Relaxed structures: CdSnO3

In CdSnO3, every Cd atom was replaced by Mg or Zn. Each began in the structure of CdSnO3, and the atoms and the lattice relaxed within its symmetry.

MgSnO3 (C2/m), relaxed in PBEsol (VASP):
{"group": "C2/m", "cell": {"a": 12.687, "b": 3.227, "c": 6.244, "beta": 105.46}, "sites": [["Mg", "4i", 0.0937, 0, 0.7943], ["O", "4i", 0.0081, 0.5, 0.7492], ["O", "4i", 0.1704, 0, 0.1159], ["O", "4i", 0.1739, 0, 0.5549], ["Sn", "4i", 0.1522, 0.5, 0.31]]}

MgSnO3 (C2/m), held on the lattice of CdSnO3, relaxed in PBEsol (VASP):
{"group": "C2/m", "cell": {"a": 13.938, "b": 3.29, "c": 6.316, "beta": 105.31}, "sites": [["Mg", "4i", 0.0781, 0, 0.7863], ["O", "4i", 0.0029, 0.5, 0.2688], ["O", "4i", 0.1534, 0, 0.1131], ["O", "4i", 0.1797, 0, 0.5662], ["Sn", "4i", 0.1526, 0.5, 0.3176]]}
